Relaxed structures: Cs2NaYCl6

In Cs2NaYCl6, every Cl atom was replaced by F or Br. Each began in the structure of Cs2NaYCl6, and the atoms and the lattice relaxed within its symmetry.

Cs2NaYCl6 (Fm-3m), relaxed in LDA (CP2K):
{"group": "Fm-3m", "cell": {"a": 10.415}, "sites": [["Cl", "24e", 0, 0, 0.2465], ["Cs", "8c", 0.25, 0.25, 0.25], ["Na", "4b", 0, 0, 0.5], ["Y", "4a", 0, 0, 0]]}

Cs2NaYBr6 (Fm-3m), relaxed in LDA (CP2K):
{"group": "Fm-3m", "cell": {"a": 10.98}, "sites": [["Br", "24e", 0, 0, 0.2474], ["Cs", "8c", 0.25, 0.25, 0.25], ["Na", "4b", 0, 0, 0.5], ["Y", "4a", 0, 0, 0]]}

Cs2NaYBr6 (Fm-3m), held on the lattice of Cs2NaYCl6, relaxed in LDA (CP2K):
{"group": "Fm-3m", "cell": {"a": 10.414}, "sites": [["Br", "24e", 0, 0, 0.2527], ["Cs", "8c", 0.25, 0.25, 0.25], ["Na", "4b", 0, 0, 0.5], ["Y", "4a", 0, 0, 0]]}
